Crystal record: SrPbTiSnSe6 (F-43m)

This crystal was built from Ba2TiSnO6 (Fm-3m; itself made from BaTiO3 by substitution) by replacing Ba by Pb, then replacing 50% of the Pb by Sr in an ordered pattern, then replacing O by Se.

Method
Structure relaxed by PBE in the program VASP. Relaxed separately: the machine-learned potential MACE-MPA-0.

Computing times, on virtual CPUs of a shared server
Method | k-points | One run
PBE (VASP) | 6×6×6 | 3.5 min on 1 CPU
r2SCAN (VASP) | 6×6×6 | 6.8 min on 1 CPU
MACE-MPA-0 | n/a | under 1 s on 1 CPU
One run is the wall time to compute the 10-atom cell from scratch, at fixed geometry with those k-points, plus any analysis of its bands, orbitals and charges, which differs between methods.

A machine-learned potential finds that this structure, once disturbed, distorts and gains at least 224 meV per atom. The density of states is a broadened average over interpolated bands, and can be 20% or more from the value at the Fermi level itself.

Structure
The crystal is cubic (F-43m). Its primitive cell in fractional coordinates:
a, b, c = 7.328, 7.328, 7.328 Å; α, β, γ = 60°, 60°, 60°
Se 0.7427 0.7427 0.2573
Se 0.2573 0.7427 0.2573
Se 0.7427 0.2573 0.2573
Se 0.2573 0.2573 0.7427
Se 0.7427 0.2573 0.7427
Se 0.2573 0.7427 0.7427
Ti 0.5 0.5 0.5
Sn 0 0 0
Sr 0.75 0.75 0.75
Pb 0.25 0.25 0.25

Stability
At 0 K, MACE-MPA-0 finds it unstable, with imaginary vibration at the zone centre (down to 100i cm⁻¹).

Properties
Method | Formation energy (eV/atom) | Volume per atom (Å³) | Density of states at E_F (states/eV per atom)
PBE | −0.602 | 27.83 | 0.51
MACE-MPA-0 | −0.629 | 27.42 | n/a

It has no band gap in PBE, and the states at the Fermi level are mainly Se p.